Crystal record: MgCdPd2F8 (I422)

This crystal was derived from CaPdF4 (I4/mcm) by replacing Ca by Cd, then replacing 50% of the Cd by Mg in an ordered pattern.

Structure relaxed by r2SCAN in our DFT code. Also run on that structure: G0W0@r2SCAN (VASP). Relaxed separately: PBEsol (our DFT code) and the machine-learned potential PET-MAD-S 1.6.

Computing times, on virtual CPUs of a shared AMD EPYC server
Method | k-points | One run
r2SCAN (our DFT code) | 7×7×7 | 76 s on 1 CPU
PBEsol (our DFT code) | 7×7×7 | 53 s on 1 CPU
r2SCAN (our DFT code, second run) | 7×7×7 | 51 s on 1 CPU
TASK (VASP) | 7×7×7 | not given
HSE06 (our DFT code) | 4×4×4 | 50 s on 2 CPUs
DD-PBE0 (VASP) | 4×4×4 | not given
G0W0@r2SCAN (VASP) | 4×4×4 | not given
G0W0+BSE (VASP) | 6×6×6 | not given
PET-MAD-S 1.6 | n/a | under 1 s on 1 CPU
One run is the wall time to compute the 12-atom cell from scratch, at fixed geometry with those k-points, plus any analysis of its bands, orbitals and charges, which differs between methods. One run of DD-PBE0 (VASP) leaves out the run for its permittivity. The time of a method with +BSE in its name includes its semilocal bands and screening, but not the run whose gap it borrows.

The G0W0@r2SCAN gap is rough, as its basis and k-mesh aren't fully converged.

The crystal is tetragonal, I422 (No. 97), with a = 5.297 Å, c = 10.409 Å. Its sites are F 16k (0.170, 0.307, 0.1100); Mg 2a (0, 0, 0); Cd 2b (0, 0, 1/2); Pd 4d (0, 1/2, 1/4). Mg has 8 F at 2.19 Å; Cd has 8 F at 2.32 Å; Pd has 4 F at 1.99 Å.

At 0 K, r2SCAN finds no imaginary vibration at the zone centre, though PET-MAD-S 1.6 finds almost no stiffness against one strain.

Property | Method and value
Band gap (eV) | r2SCAN gives 1.35, G0W0@r2SCAN gives 4.32, PBEsol gives 0.95
Formation energy (eV/atom) | r2SCAN gives −2.202, PBEsol gives −1.913, PET-MAD-S 1.6 gives −2.216
Volume per atom (Å³) | r2SCAN gives 12.17, PBEsol gives 12.15, PET-MAD-S 1.6 gives 12.17
Mean static permittivity | r2SCAN gives 8.0
Bulk modulus (GPa) | PBEsol gives 99
Mean electronic permittivity | r2SCAN gives 3.03
Shear modulus (GPa) | PBEsol gives 25

In r2SCAN the gap is nearly direct; the valence edge is mainly Pd d; the conduction edge is mainly Pd d and F p. In VASP, PBEsol gives a shear modulus of 31 GPa (while in our DFT code it gives 25 GPa). Excitons were added by the Bethe-Salpeter equation (G0W0+BSE, in VASP), on r2SCAN bands moved rigidly to the gap of G0W0@r2SCAN. In tests, such excitons' binding energies lay 10 to 90% above those of published calculations. The ions are held still. In a polar crystal their screening weakens the real binding, at times severalfold if it is well under 1 eV. In G0W0+BSE, the lowest direct exciton's binding energy is 3.81 eV. The binding energy counts from the smallest direct gap, and that exciton is dark or weak.